Relaxed structures: Zr2TiWSi4

Biaxial strain was applied to Zr2TiWSi4 in the (001) plane. Positive strain is tensile. Indices refer to the conventional cell of the ordered crystal (Pm). The atoms and the rest of the lattice relaxed, so that the only stress is the imposed one.

Zr2TiWSi4 (Pm), +0.75% biaxial strain in the (001) plane, relaxed in r2SCAN (VASP):
{"group": "Pm", "cell": {"a": 5.155, "b": 3.768, "c": 6.616, "beta": 92.13}, "sites": [["Si", "1a", 0.1346, 0, 0.5482], ["Si", "1a", 0.3483, 0, 0.0369], ["Si", "1b", 0.6458, 0.5, 0.9666], ["Si", "1b", 0.8666, 0.5, 0.4484], ["Ti", "1b", 0.1313, 0.5, 0.8246], ["W", "1a", 0.8737, 0, 0.1751], ["Zr", "1a", 0.6313, 0, 0.6775], ["Zr", "1b", 0.3687, 0.5, 0.3228]]}

Zr2TiWSi4 (Pm), +0.75% biaxial strain in the (001) plane, relaxed in PBEsol (VASP):
{"group": "Pm", "cell": {"a": 5.136, "b": 3.757, "c": 6.557, "beta": 92.1}, "sites": [["Si", "1a", 0.1366, 0, 0.5498], ["Si", "1a", 0.3467, 0, 0.0363], ["Si", "1b", 0.6468, 0.5, 0.9658], ["Si", "1b", 0.8653, 0.5, 0.4483], ["Ti", "1b", 0.1303, 0.5, 0.825], ["W", "1a", 0.8738, 0, 0.1747], ["Zr", "1a", 0.6325, 0, 0.6771], ["Zr", "1b", 0.3681, 0.5, 0.323]]}

Zr2TiWSi4 (Pm), +1.5% biaxial strain in the (001) plane, relaxed in r2SCAN (VASP):
{"group": "Pm", "cell": {"a": 5.193, "b": 3.796, "c": 6.572, "beta": 92.19}, "sites": [["Si", "1a", 0.1339, 0, 0.5483], ["Si", "1a", 0.3482, 0, 0.0369], ["Si", "1b", 0.6456, 0.5, 0.9668], ["Si", "1b", 0.8671, 0.5, 0.4478], ["Ti", "1b", 0.1317, 0.5, 0.8253], ["W", "1a", 0.8732, 0, 0.1747], ["Zr", "1a", 0.6318, 0, 0.6766], ["Zr", "1b", 0.3684, 0.5, 0.3236]]}

Zr2TiWSi4 (Pm), +1.5% biaxial strain in the (001) plane, relaxed in PBEsol (VASP):
{"group": "Pm", "cell": {"a": 5.174, "b": 3.785, "c": 6.511, "beta": 92.16}, "sites": [["Si", "1a", 0.136, 0, 0.55], ["Si", "1a", 0.3465, 0, 0.0363], ["Si", "1b", 0.6468, 0.5, 0.9662], ["Si", "1b", 0.8658, 0.5, 0.4474], ["Ti", "1b", 0.1307, 0.5, 0.8259], ["W", "1a", 0.8733, 0, 0.1742], ["Zr", "1a", 0.6331, 0, 0.6761], ["Zr", "1b", 0.3678, 0.5, 0.3238]]}

Zr2TiWSi4 (Pm), +2.25% biaxial strain in the (001) plane, relaxed in r2SCAN (VASP):
{"group": "Pm", "cell": {"a": 5.232, "b": 3.825, "c": 6.529, "beta": 92.25}, "sites": [["Si", "1a", 0.1333, 0, 0.5484], ["Si", "1a", 0.348, 0, 0.0369], ["Si", "1b", 0.6457, 0.5, 0.9672], ["Si", "1b", 0.8676, 0.5, 0.4471], ["Ti", "1b", 0.1323, 0.5, 0.826], ["W", "1a", 0.8726, 0, 0.1744], ["Zr", "1a", 0.6325, 0, 0.6757], ["Zr", "1b", 0.3681, 0.5, 0.3244]]}

Zr2TiWSi4 (Pm), +2.25% biaxial strain in the (001) plane, relaxed in PBEsol (VASP):
{"group": "Pm", "cell": {"a": 5.212, "b": 3.813, "c": 6.466, "beta": 92.22}, "sites": [["Si", "1a", 0.1354, 0, 0.5502], ["Si", "1a", 0.3463, 0, 0.0362], ["Si", "1b", 0.6472, 0.5, 0.9669], ["Si", "1b", 0.8662, 0.5, 0.4464], ["Ti", "1b", 0.1311, 0.5, 0.8267], ["W", "1a", 0.8727, 0, 0.1738], ["Zr", "1a", 0.6338, 0, 0.6752], ["Zr", "1b", 0.3674, 0.5, 0.3247]]}

Zr2TiWSi4 (Pm), +2.25% biaxial strain in the (001) plane, other dimensions held, relaxed in r2SCAN (VASP):
{"group": "Pm", "cell": {"a": 5.232, "b": 3.825, "c": 6.662, "beta": 92.11}, "sites": [["Si", "1a", 0.1335, 0, 0.5474], ["Si", "1a", 0.3471, 0, 0.0374], ["Si", "1b", 0.6473, 0.5, 0.9676], ["Si", "1b", 0.8666, 0.5, 0.4472], ["Ti", "1b", 0.1332, 0.5, 0.8244], ["W", "1a", 0.8726, 0, 0.1757], ["Zr", "1a", 0.6313, 0, 0.6773], ["Zr", "1b", 0.3683, 0.5, 0.323]]}

Zr2TiWSi4 (Pm), +2.25% biaxial strain in the (001) plane, other dimensions held, relaxed in PBEsol (VASP):
{"group": "Pm", "cell": {"a": 5.212, "b": 3.813, "c": 6.604, "beta": 92.08}, "sites": [["Si", "1a", 0.1357, 0, 0.549], ["Si", "1a", 0.3454, 0, 0.0368], ["Si", "1b", 0.6485, 0.5, 0.9671], ["Si", "1b", 0.8651, 0.5, 0.4469], ["Ti", "1b", 0.1321, 0.5, 0.8249], ["W", "1a", 0.8728, 0, 0.1752], ["Zr", "1a", 0.6327, 0, 0.677], ["Zr", "1b", 0.3676, 0.5, 0.3231]]}
